Crystal record: Pb2NI (R-3m)

This crystal was derived from Ba2NI (P-3m1; itself made from Ba6N3ClBr2 by substitution) by replacing Ba by Pb.

Structure relaxed by PBEsol in the program VASP. Relaxed separately: the machine-learned potential SevenNet-0 and LAK (VASP).

Computing times, on virtual CPUs of a shared server
Method | k-points | One run
PBEsol (VASP) | 11×11×11 | 2.6 min on 1 CPU
LAK (VASP) | 11×11×11 | 4 min on 2 CPUs
SevenNet-0 | n/a | under 1 s on 1 CPU
One run is the wall time to compute the 4-atom cell from scratch, at fixed geometry with those k-points, plus any analysis of its bands, orbitals and charges, which differs between methods.

A machine-learned potential finds that this structure, once disturbed, distorts and gains at least 53 meV per atom. The density of states is a broadened average over interpolated bands, and can be 20% or more from the value at the Fermi level itself. The formation energy's elemental references include the I2 molecule. The Fermi velocity is from interpolated bands, which at times puts it 10 to 20% too low.

The crystal is trigonal (R-3m). Its primitive cell in extended XYZ format, in Å:
4
Lattice="-3.8539 0 0 -1.9269 -3.3376 0 1.9269 1.1125 7.7456" pbc="T T T"
N -1.927 -1.113 3.873
I 0 0 0
Pb 0 0 5.194
Pb -3.854 -2.225 2.551

Property | Method and value
Formation energy (eV/atom) | PBEsol gives 0.063, SevenNet-0 gives 0.108, LAK gives −0.006
Volume per atom (Å³) | PBEsol gives 24.91, SevenNet-0 gives 27.03, LAK gives 27.62
Bulk modulus (GPa) | SevenNet-0 gives 48
Density of states at E_F (states/eV per atom) | PBEsol gives 0.15, LAK gives 0.07
Highest phonon at Γ (cm⁻¹) | SevenNet-0 gives 255
Mean Fermi velocity (10⁵ m/s) | PBEsol gives 4.8

It has no band gap in PBEsol, and the states at the Fermi level are mainly N p and Pb p.

At 0 K, PBEsol in the program Quantum ESPRESSO finds no imaginary vibration at the zone centre, though SevenNet-0 finds it unstable, with imaginary vibration at the zone centre (down to 71i cm⁻¹). In PBEsol it is unstable against its elements.